Relaxed structures: Ru3RhSn8

Biaxial strain was applied to Ru3RhSn8 in the (100) plane. Positive strain is tensile. The atoms and the rest of the lattice relaxed, so that the only stress is the imposed one.

Ru3RhSn8 (P422), relaxed in PBEsol:
{"group": "P422", "cell": {"a": 6.372, "c": 5.693}, "sites": [["Rh", "1b", 0, 0, 0.5], ["Ru", "1a", 0, 0, 0], ["Ru", "1c", 0.5, 0.5, 0], ["Ru", "1d", 0.5, 0.5, 0.5], ["Sn", "8p", 0.1637, 0.3383, 0.7511]]}

Ru3RhSn8 (P422), relaxed in HSEsol+SOC:
{"group": "P422", "cell": {"a": 6.308, "c": 5.677}, "sites": [["Rh", "1b", 0, 0, 0.5], ["Ru", "1a", 0, 0, 0], ["Ru", "1c", 0.5, 0.5, 0], ["Ru", "1d", 0.5, 0.5, 0.5], ["Sn", "8p", 0.1649, 0.3378, 0.7512]]}

Ru3RhSn8 (P422), -1% biaxial strain in the (100) plane, relaxed in PBEsol:
{"group": "P222", "cell": {"a": 5.636, "b": 6.308, "c": 6.418}, "sites": [["Rh", "1b", 0.5, 0, 0], ["Ru", "1a", 0, 0, 0], ["Ru", "1g", 0, 0.5, 0.5], ["Ru", "1h", 0.5, 0.5, 0.5], ["Sn", "4u", 0.2488, 0.1625, 0.662], ["Sn", "4u", 0.249, 0.3392, 0.1639]]}

Ru3RhSn8 (P422), -1% biaxial strain in the (100) plane, relaxed in r2SCAN:
{"group": "P222", "cell": {"a": 5.691, "b": 6.334, "c": 6.444}, "sites": [["Rh", "1b", 0.5, 0, 0], ["Ru", "1a", 0, 0, 0], ["Ru", "1g", 0, 0.5, 0.5], ["Ru", "1h", 0.5, 0.5, 0.5], ["Sn", "4u", 0.2487, 0.1632, 0.6621], ["Sn", "4u", 0.2489, 0.3389, 0.1644]]}

Ru3RhSn8 (P422), -1% biaxial strain in the (100) plane, relaxed in HSEsol+SOC:
{"group": "P222", "cell": {"a": 5.62, "b": 6.245, "c": 6.356}, "sites": [["Rh", "1b", 0.5, 0, 0], ["Ru", "1a", 0, 0, 0], ["Ru", "1g", 0, 0.5, 0.5], ["Ru", "1h", 0.5, 0.5, 0.5], ["Sn", "4u", 0.2487, 0.1638, 0.6626], ["Sn", "4u", 0.249, 0.3387, 0.1652]]}

Ru3RhSn8 (P422), +1% biaxial strain in the (100) plane, relaxed in PBEsol:
{"group": "P222", "cell": {"a": 5.75, "b": 6.327, "c": 6.436}, "sites": [["Rh", "1a", 0, 0, 0], ["Ru", "1b", 0.5, 0, 0], ["Ru", "1g", 0, 0.5, 0.5], ["Ru", "1h", 0.5, 0.5, 0.5], ["Sn", "4u", 0.2511, 0.3384, 0.8351], ["Sn", "4u", 0.2513, 0.1637, 0.3374]]}

Ru3RhSn8 (P422), +1% biaxial strain in the (100) plane, relaxed in r2SCAN:
{"group": "P222", "cell": {"a": 5.806, "b": 6.353, "c": 6.462}, "sites": [["Rh", "1a", 0, 0, 0], ["Ru", "1b", 0.5, 0, 0], ["Ru", "1g", 0, 0.5, 0.5], ["Ru", "1h", 0.5, 0.5, 0.5], ["Sn", "4u", 0.2512, 0.3383, 0.8347], ["Sn", "4u", 0.2514, 0.1643, 0.3374]]}

Ru3RhSn8 (P422), +1% biaxial strain in the (100) plane, relaxed in HSEsol+SOC:
{"group": "P222", "cell": {"a": 5.734, "b": 6.262, "c": 6.371}, "sites": [["Rh", "1a", 0, 0, 0], ["Ru", "1b", 0.5, 0, 0], ["Ru", "1g", 0, 0.5, 0.5], ["Ru", "1h", 0.5, 0.5, 0.5], ["Sn", "4u", 0.2512, 0.3381, 0.8339], ["Sn", "4u", 0.2514, 0.1648, 0.3369]]}

Ru3RhSn8 (P422), +2% biaxial strain in the (100) plane, relaxed in PBEsol:
{"group": "P222", "cell": {"a": 5.807, "b": 6.28, "c": 6.5}, "sites": [["Rh", "1a", 0, 0, 0], ["Ru", "1b", 0.5, 0, 0], ["Ru", "1g", 0, 0.5, 0.5], ["Ru", "1h", 0.5, 0.5, 0.5], ["Sn", "4u", 0.251, 0.3385, 0.8338], ["Sn", "4u", 0.2515, 0.1637, 0.3365]]}

Ru3RhSn8 (P422), +2% biaxial strain in the (100) plane, relaxed in r2SCAN:
{"group": "P222", "cell": {"a": 5.863, "b": 6.305, "c": 6.526}, "sites": [["Rh", "1a", 0, 0, 0], ["Ru", "1b", 0.5, 0, 0], ["Ru", "1g", 0, 0.5, 0.5], ["Ru", "1h", 0.5, 0.5, 0.5], ["Sn", "4u", 0.2511, 0.3383, 0.8335], ["Sn", "4u", 0.2516, 0.1644, 0.3367]]}

Ru3RhSn8 (P422), +2% biaxial strain in the (100) plane, relaxed in HSE06:
{"group": "P222", "cell": {"a": 5.839, "b": 6.267, "c": 6.488}, "sites": [["Rh", "1a", 0, 0, 0], ["Ru", "1b", 0.5, 0, 0], ["Ru", "1g", 0, 0.5, 0.5], ["Ru", "1h", 0.5, 0.5, 0.5], ["Sn", "4u", 0.2513, 0.3381, 0.8324], ["Sn", "4u", 0.2518, 0.1652, 0.3361]]}

Ru3RhSn8 (P422), +2% biaxial strain in the (100) plane, relaxed in HSEsol+SOC:
{"group": "P222", "cell": {"a": 5.79, "b": 6.215, "c": 6.434}, "sites": [["Rh", "1a", 0, 0, 0], ["Ru", "1b", 0.5, 0, 0], ["Ru", "1g", 0, 0.5, 0.5], ["Ru", "1h", 0.5, 0.5, 0.5], ["Sn", "4u", 0.2511, 0.3383, 0.8326], ["Sn", "4u", 0.2516, 0.1648, 0.3361]]}

Ru3RhSn8 (P422), +2% biaxial strain in the (100) plane, other dimensions held, relaxed in PBEsol:
{"group": "P222", "cell": {"a": 5.807, "b": 6.372, "c": 6.5}, "sites": [["Rh", "1a", 0, 0, 0], ["Ru", "1b", 0.5, 0, 0], ["Ru", "1g", 0, 0.5, 0.5], ["Ru", "1h", 0.5, 0.5, 0.5], ["Sn", "4u", 0.2512, 0.3378, 0.8343], ["Sn", "4u", 0.2515, 0.1645, 0.3369]]}

Ru3RhSn8 (P422), +2% biaxial strain in the (100) plane, other dimensions held, relaxed in r2SCAN:
{"group": "P222", "cell": {"a": 5.863, "b": 6.398, "c": 6.526}, "sites": [["Rh", "1a", 0, 0, 0], ["Ru", "1b", 0.5, 0, 0], ["Ru", "1g", 0, 0.5, 0.5], ["Ru", "1h", 0.5, 0.5, 0.5], ["Sn", "4u", 0.2513, 0.3377, 0.8339], ["Sn", "4u", 0.2516, 0.1651, 0.3371]]}

Ru3RhSn8 (P422), +2% biaxial strain in the (100) plane, other dimensions held, relaxed in HSEsol+SOC:
{"group": "P222", "cell": {"a": 5.79, "b": 6.308, "c": 6.434}, "sites": [["Rh", "1a", 0, 0, 0], ["Ru", "1b", 0.5, 0, 0], ["Ru", "1g", 0, 0.5, 0.5], ["Ru", "1h", 0.5, 0.5, 0.5], ["Sn", "4u", 0.2513, 0.3375, 0.8331], ["Sn", "4u", 0.2517, 0.1656, 0.3365]]}
